Relaxed structures: Nd2AlNO3

In Nd2AlNO3, every Al atom was replaced by Sc, Ga or In. Each began in the structure of Nd2AlNO3, and the atoms and the lattice relaxed within its symmetry.

Nd2AlNO3 (I4mm), spin-polarized, relaxed in BEEF-vdW (VASP):
{"group": "I4mm", "cell": {"a": 3.732, "c": 12.615}, "sites": [["Al", "2a", 0, 0, 0.3527], ["N", "2a", 0, 0, 0.1905], ["Nd", "2a", 0, 0, 0.0047], ["Nd", "2a", 0, 0, 0.7141], ["O", "2a", 0, 0, 0.5268], ["O", "4b", 0, 0.5, 0.3641]]}

Nd2InNO3 (I4mm), spin-polarized, unstable to distortion according to a learned potential, relaxed in PBEsol (VASP):
{"group": "I4mm", "cell": {"a": 3.835, "c": 13.858}, "sites": [["In", "2a", 0, 0, 0.3325], ["N", "2a", 0, 0, 0.1773], ["Nd", "2a", 0, 0, 0.688], ["Nd", "2a", 0, 0, 0.9949], ["O", "2a", 0, 0, 0.5422], ["O", "4b", 0, 0.5, 0.3911]]}
